Relaxed structures: Sc2Al3BN6

In Sc2Al3BN6, every Al atom was replaced by Ga or In. Each began in the structure of Sc2Al3BN6, and the atoms and the lattice relaxed within its symmetry.

Sc2Al3BN6 (Cm), unstable to distortion according to a learned potential, relaxed in PBE (VASP):
{"group": "Cm", "cell": {"a": 11.117, "b": 3.196, "c": 7.389, "beta": 97.25}, "sites": [["Al", "2a", 0.1044, 0, 0.2023], ["Al", "2a", 0.3695, 0, 0.2526], ["Al", "2a", 0.4456, 0, 0.8952], ["B", "2a", 0.2098, 0.5, 0.9452], ["N", "2a", 0.0989, 0.5, 0.061], ["N", "2a", 0.1794, 0.5, 0.739], ["N", "2a", 0.2334, 0, 0.3976], ["N", "2a", 0.2967, 0, 0.0099], ["N", "2a", 0.4467, 0.5, 0.7628], ["N", "2a", 0.4591, 0.5, 0.3334], ["Sc", "2a", 0.0876, 0, 0.6097], ["Sc", "2a", 0.3088, 0.5, 0.5514]]}

Sc2Ga3BN6 (Cm), held on the lattice of Sc2Al3BN6, relaxed in PBE (VASP):
{"group": "Cm", "cell": {"a": 11.117, "b": 3.196, "c": 7.389, "beta": 97.25}, "sites": [["B", "2a", 0.2106, 0.5, 0.9414], ["Ga", "2a", 0.1003, 0, 0.2046], ["Ga", "2a", 0.3653, 0, 0.2517], ["Ga", "2a", 0.4443, 0, 0.8937], ["N", "2a", 0.1023, 0.5, 0.0583], ["N", "2a", 0.1831, 0.5, 0.7386], ["N", "2a", 0.2297, 0, 0.4074], ["N", "2a", 0.2923, 0, 0.0045], ["N", "2a", 0.4497, 0.5, 0.7564], ["N", "2a", 0.4578, 0.5, 0.3435], ["Sc", "2a", 0.0923, 0, 0.6101], ["Sc", "2a", 0.3122, 0.5, 0.5496]]}
